Relaxed structures: Pb4SnSe5

A uniaxial stress strained Pb4SnSe5 along [001]. Positive strain is tensile. The atoms and the rest of the lattice relaxed, so that the only stress is the imposed one.

Pb4SnSe5 (I4/mmm), -1.6% uniaxial strain along [001], relaxed in PBE (VASP):
{"group": "I4/mmm", "cell": {"a": 4.383, "c": 30.45}, "sites": [["Pb", "4e", 0, 0, 0.1996], ["Pb", "4e", 0, 0, 0.4005], ["Se", "2b", 0, 0, 0.5], ["Se", "4e", 0, 0, 0.0982], ["Se", "4e", 0, 0, 0.2998], ["Sn", "2a", 0, 0, 0]]}

Pb4SnSe5 (I4/mmm), -0.8% uniaxial strain along [001], relaxed in PBE (VASP):
{"group": "I4/mmm", "cell": {"a": 4.38, "c": 30.698}, "sites": [["Pb", "4e", 0, 0, 0.1996], ["Pb", "4e", 0, 0, 0.4006], ["Se", "2b", 0, 0, 0.5], ["Se", "4e", 0, 0, 0.0982], ["Se", "4e", 0, 0, 0.2998], ["Sn", "2a", 0, 0, 0]]}

Pb4SnSe5 (I4/mmm), +0.8% uniaxial strain along [001], relaxed in PBE (VASP):
{"group": "I4/mmm", "cell": {"a": 4.373, "c": 31.193}, "sites": [["Pb", "4e", 0, 0, 0.1997], ["Pb", "4e", 0, 0, 0.4008], ["Se", "2b", 0, 0, 0.5], ["Se", "4e", 0, 0, 0.098], ["Se", "4e", 0, 0, 0.2998], ["Sn", "2a", 0, 0, 0]]}

Pb4SnSe5 (I4/mmm), +1.6% uniaxial strain along [001], relaxed in PBE (VASP):
{"group": "I4/mmm", "cell": {"a": 4.37, "c": 31.441}, "sites": [["Pb", "4e", 0, 0, 0.1998], ["Pb", "4e", 0, 0, 0.4009], ["Se", "2b", 0, 0, 0.5], ["Se", "4e", 0, 0, 0.0979], ["Se", "4e", 0, 0, 0.2997], ["Sn", "2a", 0, 0, 0]]}

Pb4SnSe5 (I4/mmm), +1.6% uniaxial strain along [001], other dimensions held, relaxed in PBE (VASP):
{"group": "I4/mmm", "cell": {"a": 4.376, "c": 31.441}, "sites": [["Pb", "4e", 0, 0, 0.1998], ["Pb", "4e", 0, 0, 0.4009], ["Se", "2b", 0, 0, 0.5], ["Se", "4e", 0, 0, 0.098], ["Se", "4e", 0, 0, 0.2997], ["Sn", "2a", 0, 0, 0]]}
